Zn2SiO4 (I4/mmm)

This crystal was built from Ca2SiO4 (I4/mmm) by replacing Ca by Zn.

PBE: plane-wave DFT (VASP), gave the structure
G0W0@PBE: many-body GW (VASP), at the PBE geometry
PBE+U: plane-wave DFT (Quantum ESPRESSO; U = 6.5 eV on Zn 3d with ortho-atomic projectors), at the PBE geometry
MACE-MPA-0: machine-learned potential, relaxed for itself

Computing times, on virtual CPUs of a shared server
Method | k-points | One run
PBE (VASP) | 7×7×7 | not given
PBE+U (Quantum ESPRESSO) | 7×7×7 | not given
r2SCAN (GPAW) | 7×7×7 | 11 min on 2 CPUs
HSE06@PBE (GPAW) | 4×4×4 | 8.2 min on 2 CPUs
G0W0@PBE (VASP) | 3×3×3 | not given
MACE-MPA-0 | n/a | under 1 s on 1 CPU
One run is the wall time to compute the 7-atom cell from scratch, at fixed geometry with those k-points, plus any analysis of its bands, orbitals and charges, which differs between methods.

A machine-learned potential finds that this structure, once disturbed, distorts and gains at least 258 meV per atom. The G0W0@PBE k-mesh misses a band edge, which was reached by a step of 0.18 eV along the PBE bands.

The crystal is tetragonal (I4/mmm). Its primitive cell in extended XYZ format, in Å:
7
Lattice="0 -3.5243 0 -3.5243 0 0 1.7621 -1.7621 -5.385" pbc="T T T"
O -1.762 0 0
O 0 -1.762 0
O 0 -3.524 -1.801
O -1.762 -1.762 -3.584
Si 0 0 0
Zn 0 -3.524 -3.733
Zn -1.762 -1.762 -1.652

Si has 6 O at 1.76 to 1.80 Å.

Property | Method and value
Band gap (eV) | PBE gives 1.43, G0W0@PBE gives 2.79, PBE+U gives 1.46
Formation energy (eV/atom) | PBE gives −1.566, MACE-MPA-0 gives −1.727
Volume per atom (Å³) | PBE gives 9.55, MACE-MPA-0 gives 9.50
Harmonic-mean electron mass (m_e) | PBE gives 0.277, PBE+U gives 0.280
Harmonic-mean hole mass (m_e) | PBE+U gives 1.51
Mean electronic permittivity | PBE gives 4.65

In PBE the gap is indirect; the valence edge is mainly O p; the conduction edge is mainly Zn s and O s.

A sample of this composition has been made, with a cell that fits I-42d (Marumo et al., 1971).

At 0 K, PBE finds it unstable, with imaginary vibration at the zone centre (down to 177i cm⁻¹).